Relaxed structures: Cu2ZnSiTe4

In Cu2ZnSiTe4, one Cu atom in 10 was replaced by Na, Rh or Re. All runs used one cell of 40 atoms, in which the atoms and the lattice relaxed.

Cu2ZnSiTe4 (I-42m), relaxed in r2SCAN+rVV10 (our DFT code):
{"group": "I-42m", "cell": {"a": 5.945, "c": 11.846}, "sites": [["Cu", "4d", 0, 0.5, 0.25], ["Si", "2b", 0, 0, 0.5], ["Te", "8i", 0.2423, 0.2423, 0.3703], ["Zn", "2a", 0, 0, 0]]}

Cu2ZnSiTe4 (I-42m), relaxed in HISS (our DFT code):
{"group": "I-42m", "cell": {"a": 5.96, "c": 11.967}, "sites": [["Cu", "4d", 0, 0.5, 0.25], ["Si", "2b", 0, 0, 0.5], ["Te", "8i", 0.2394, 0.2394, 0.3728], ["Zn", "2a", 0, 0, 0]]}

Na substituting for Cu in Cu2ZnSiTe4 (I-42m), 1 in 10, relaxed in r2SCAN (our DFT code):
{"group": "I-4", "cell": {"a": 13.41, "c": 12.07}, "sites": [["Cu", "2a", 0, 0, 0], ["Cu", "8g", 0.0969, 0.6979, 0.5002], ["Cu", "8g", 0.1029, 0.6996, 0.0001], ["Na", "2b", 0, 0, 0.5], ["Si", "2c", 0, 0.5, 0.25], ["Si", "8g", 0.1034, 0.2034, 0.7569], ["Te", "8g", 0.0434, 0.8471, 0.8824], ["Te", "8g", 0.0459, 0.3573, 0.1172], ["Te", "8g", 0.0531, 0.344, 0.6232], ["Te", "8g", 0.0594, 0.8381, 0.3608], ["Te", "8g", 0.2466, 0.7486, 0.6175], ["Zn", "2d", 0, 0.5, 0.75], ["Zn", "8g", 0.1025, 0.2021, 0.2416]]}

Na substituting for Cu in Cu2ZnSiTe4 (I-42m), 1 in 10, relaxed in PBEsol (our DFT code):
{"group": "I-4", "cell": {"a": 13.324, "c": 11.95}, "sites": [["Cu", "2a", 0, 0, 0], ["Cu", "8g", 0.0965, 0.698, 0.5003], ["Cu", "8g", 0.1031, 0.6996, 0.0002], ["Na", "2b", 0, 0, 0.5], ["Si", "2c", 0, 0.5, 0.25], ["Si", "8g", 0.1036, 0.2037, 0.7573], ["Te", "8g", 0.044, 0.8472, 0.8838], ["Te", "8g", 0.0461, 0.3568, 0.1156], ["Te", "8g", 0.053, 0.3448, 0.622], ["Te", "8g", 0.0587, 0.8368, 0.3605], ["Te", "8g", 0.2461, 0.7495, 0.616], ["Zn", "2d", 0, 0.5, 0.75], ["Zn", "8g", 0.1032, 0.2023, 0.2409]]}

Na substituting for Cu in Cu2ZnSiTe4 (I-42m), 1 in 10, relaxed in r2SCAN+rVV10 (our DFT code):
{"group": "I-4", "cell": {"a": 13.34, "c": 12.011}, "sites": [["Cu", "2a", 0, 0, 0], ["Cu", "8g", 0.0966, 0.6984, 0.5001], ["Cu", "8g", 0.1029, 0.6995, 0.0003], ["Na", "2b", 0, 0, 0.5], ["Si", "2c", 0, 0.5, 0.25], ["Si", "8g", 0.1034, 0.2035, 0.7571], ["Te", "8g", 0.0436, 0.847, 0.8828], ["Te", "8g", 0.0462, 0.3572, 0.1168], ["Te", "8g", 0.053, 0.3443, 0.6231], ["Te", "8g", 0.0588, 0.8382, 0.3606], ["Te", "8g", 0.2464, 0.749, 0.6172], ["Zn", "2d", 0, 0.5, 0.75], ["Zn", "8g", 0.1029, 0.2021, 0.2412]]}

Na substituting for Cu in Cu2ZnSiTe4 (I-42m), 1 in 10, relaxed in HSE06 (VASP):
{"group": "I-4", "cell": {"a": 13.416, "c": 12.15}, "sites": [["Cu", "2a", 0, 0, 0], ["Cu", "8g", 0.0965, 0.6989, 0.5002], ["Cu", "8g", 0.1027, 0.6992, 0.0007], ["Na", "2b", 0, 0, 0.5], ["Si", "2c", 0, 0.5, 0.25], ["Si", "8g", 0.1033, 0.2036, 0.7572], ["Te", "8g", 0.0418, 0.8463, 0.8814], ["Te", "8g", 0.0461, 0.3589, 0.1189], ["Te", "8g", 0.0536, 0.3426, 0.6249], ["Te", "8g", 0.0603, 0.8394, 0.3594], ["Te", "8g", 0.2469, 0.7475, 0.6191], ["Zn", "2d", 0, 0.5, 0.75], ["Zn", "8g", 0.1025, 0.2016, 0.2413]]}

Na substituting for Cu in Cu2ZnSiTe4 (I-42m), 1 in 10, relaxed in HISS (our DFT code):
{"group": "I-4", "cell": {"a": 13.366, "c": 12.147}, "sites": [["Cu", "2a", 0, 0, 0], ["Cu", "8g", 0.0965, 0.6993, 0.5002], ["Cu", "8g", 0.1025, 0.699, 0.0007], ["Na", "2b", 0, 0, 0.5], ["Si", "2c", 0, 0.5, 0.25], ["Si", "8g", 0.1032, 0.2036, 0.7572], ["Te", "8g", 0.0418, 0.8462, 0.8805], ["Te", "8g", 0.0464, 0.3589, 0.1199], ["Te", "8g", 0.0536, 0.3426, 0.6258], ["Te", "8g", 0.0603, 0.8399, 0.3588], ["Te", "8g", 0.2471, 0.7475, 0.6199], ["Zn", "2d", 0, 0.5, 0.75], ["Zn", "8g", 0.1024, 0.2014, 0.2416]]}

Rh substituting for Cu in Cu2ZnSiTe4 (I-42m), 1 in 10, relaxed in r2SCAN (our DFT code):
{"group": "I-4", "cell": {"a": 13.355, "c": 11.936}, "sites": [["Cu", "2a", 0, 0, 0], ["Cu", "8g", 0.0993, 0.7011, 0.4994], ["Cu", "8g", 0.0995, 0.6992, 0.9996], ["Rh", "2b", 0, 0, 0.5], ["Si", "2c", 0, 0.5, 0.25], ["Si", "8g", 0.1015, 0.1994, 0.7508], ["Te", "8g", 0.0445, 0.8482, 0.8796], ["Te", "8g", 0.0492, 0.3548, 0.1205], ["Te", "8g", 0.0515, 0.3449, 0.6212], ["Te", "8g", 0.0531, 0.8517, 0.3798], ["Te", "8g", 0.2464, 0.2491, 0.8814], ["Zn", "2d", 0, 0.5, 0.75], ["Zn", "8g", 0.1008, 0.1994, 0.2497]]}

Rh substituting for Cu in Cu2ZnSiTe4 (I-42m), 1 in 10, relaxed in PBEsol (our DFT code):
{"group": "I-4", "cell": {"a": 13.271, "c": 11.814}, "sites": [["Cu", "2a", 0, 0, 0], ["Cu", "8g", 0.0992, 0.7007, 0.4996], ["Cu", "8g", 0.0996, 0.6992, 0.9995], ["Rh", "2b", 0, 0, 0.5], ["Si", "2c", 0, 0.5, 0.25], ["Si", "8g", 0.1017, 0.1992, 0.7508], ["Te", "8g", 0.0452, 0.8484, 0.8808], ["Te", "8g", 0.0494, 0.3539, 0.1191], ["Te", "8g", 0.0512, 0.3456, 0.62], ["Te", "8g", 0.0521, 0.8511, 0.3809], ["Te", "8g", 0.2473, 0.2494, 0.8829], ["Zn", "2d", 0, 0.5, 0.75], ["Zn", "8g", 0.1012, 0.1995, 0.2494]]}

Rh substituting for Cu in Cu2ZnSiTe4 (I-42m), 1 in 10, relaxed in r2SCAN+rVV10 (our DFT code):
{"group": "I-4", "cell": {"a": 13.288, "c": 11.875}, "sites": [["Cu", "2a", 0, 0, 0], ["Cu", "8g", 0.0992, 0.7009, 0.4994], ["Cu", "8g", 0.0996, 0.6992, 0.9996], ["Rh", "2b", 0, 0, 0.5], ["Si", "2c", 0, 0.5, 0.25], ["Si", "8g", 0.1016, 0.1993, 0.7508], ["Te", "8g", 0.0448, 0.8483, 0.8798], ["Te", "8g", 0.0492, 0.3545, 0.1202], ["Te", "8g", 0.0514, 0.3451, 0.621], ["Te", "8g", 0.0528, 0.8513, 0.3798], ["Te", "8g", 0.2468, 0.2493, 0.8817], ["Zn", "2d", 0, 0.5, 0.75], ["Zn", "8g", 0.1009, 0.1995, 0.2496]]}

Re substituting for Cu in Cu2ZnSiTe4 (I-42m), 1 in 10, spin-polarized, relaxed in r2SCAN (our DFT code):
{"group": "I-4", "cell": {"a": 13.427, "c": 11.914}, "sites": [["Cu", "2a", 0, 0, 0], ["Cu", "8g", 0.0993, 0.6969, 0.5017], ["Cu", "8g", 0.0995, 0.7001, 0.9997], ["Re", "2b", 0, 0, 0.5], ["Si", "2c", 0, 0.5, 0.25], ["Si", "8g", 0.1, 0.2009, 0.7504], ["Te", "8g", 0.0452, 0.8486, 0.8793], ["Te", "8g", 0.0483, 0.3538, 0.1216], ["Te", "8g", 0.0512, 0.8482, 0.3827], ["Te", "8g", 0.0521, 0.3468, 0.6209], ["Te", "8g", 0.2444, 0.2485, 0.8821], ["Zn", "2d", 0, 0.5, 0.75], ["Zn", "8g", 0.105, 0.1996, 0.2502]]}

Re substituting for Cu in Cu2ZnSiTe4 (I-42m), 1 in 10, spin-polarized, relaxed in PBEsol (our DFT code):
{"group": "I-4", "cell": {"a": 13.332, "c": 11.814}, "sites": [["Cu", "2a", 0, 0, 0], ["Cu", "8g", 0.0988, 0.6974, 0.5017], ["Cu", "8g", 0.0991, 0.6998, 0.9998], ["Re", "2b", 0, 0, 0.5], ["Si", "2c", 0, 0.5, 0.25], ["Si", "8g", 0.1003, 0.2007, 0.7509], ["Te", "8g", 0.0458, 0.8487, 0.881], ["Te", "8g", 0.0491, 0.3531, 0.1202], ["Te", "8g", 0.0497, 0.848, 0.3829], ["Te", "8g", 0.052, 0.3475, 0.6199], ["Te", "8g", 0.2453, 0.2487, 0.8841], ["Zn", "2d", 0, 0.5, 0.75], ["Zn", "8g", 0.1059, 0.1997, 0.2495]]}

Re substituting for Cu in Cu2ZnSiTe4 (I-42m), 1 in 10, spin-polarized, relaxed in r2SCAN+rVV10 (our DFT code):
{"group": "I-4", "cell": {"a": 13.357, "c": 11.849}, "sites": [["Cu", "2a", 0, 0, 0], ["Cu", "8g", 0.0994, 0.6966, 0.5016], ["Cu", "8g", 0.0996, 0.7002, 0.9996], ["Re", "2b", 0, 0, 0.5], ["Si", "2c", 0, 0.5, 0.25], ["Si", "8g", 0.1002, 0.2007, 0.7504], ["Te", "8g", 0.0455, 0.8488, 0.8794], ["Te", "8g", 0.0482, 0.3534, 0.1214], ["Te", "8g", 0.0512, 0.8476, 0.3826], ["Te", "8g", 0.0521, 0.347, 0.6207], ["Te", "8g", 0.2447, 0.2486, 0.8823], ["Zn", "2d", 0, 0.5, 0.75], ["Zn", "8g", 0.1047, 0.1997, 0.2502]]}
